Nb5Al3C (P63/mcm)

This crystal was derived from Zr5Al3C (P63/mcm) by replacing Zr by Nb.

How was it computed?
Structure relaxed by r2SCAN in the program VASP. Also run on that structure: BEEF-vdW (VASP). Relaxed separately: PBEsol (VASP) and the machine-learned potential PET-OMAD-S.

Computing times, on virtual CPUs of a shared Intel Xeon server
Method | k-points | One run
r2SCAN (VASP) | 4×4×6 | not given
r2SCAN (GPAW) | 4×4×6 | 4.4 min on 8 CPUs
PBEsol (VASP) | 4×4×6 | not given
BEEF-vdW (VASP) | 4×4×6 | not given
PET-OMAD-S | n/a | under 1 s on 1 CPU
One run is the wall time to compute the 18-atom cell from scratch, at fixed geometry with those k-points, plus any analysis of its bands, orbitals and charges, which differs between methods.

The formation energy's elemental references include diamond-cubic C. BEEF-vdW is a GGA with nonlocal correlation for dispersion forces, fitted with surface chemistry in mind. The density of states is a broadened average over interpolated bands, and can be 20% or more from the value at the Fermi level itself.

Where are the atoms?
The crystal is hexagonal (P63/mcm). Its primitive cell in extended XYZ format, in Å:
18
Lattice="7.8323 0 0 -3.9162 6.783 0 0 0 5.3103" pbc="T T T"
C 0 0 0
C 0 0 2.655
Al 4.631 0 1.328
Al 3.201 0 3.983
Al 2.315 4.011 3.983
Al 1.601 2.772 1.328
Al -2.315 4.011 1.328
Al -1.601 2.772 3.983
Nb 0 4.522 0
Nb 3.916 2.261 0
Nb 3.916 2.261 2.655
Nb 0 4.522 2.655
Nb 1.805 0 1.328
Nb 6.027 0 3.983
Nb 0.903 1.564 3.983
Nb 3.013 5.219 1.328
Nb -0.903 1.564 1.328
Nb -3.013 5.219 3.983

What is known of its stability?
At 0 K, PET-OMAD-S finds no imaginary vibration in a supercell of 36 atoms.

What does the calculation predict?
Method | Formation energy (eV/atom) | Volume per atom (Å³) | Bulk modulus (GPa) | Density of states within 0.4 eV of E_F (states/eV per atom)
r2SCAN | −0.465 | 15.67 | n/a | 0.49
PBEsol | −0.402 | 15.40 | n/a | 0.56
PET-OMAD-S | −0.392 | 15.43 | 146 | n/a
BEEF-vdW | n/a | n/a | n/a | 0.56

It has no band gap in r2SCAN, and the states at the Fermi level are mainly Nb d.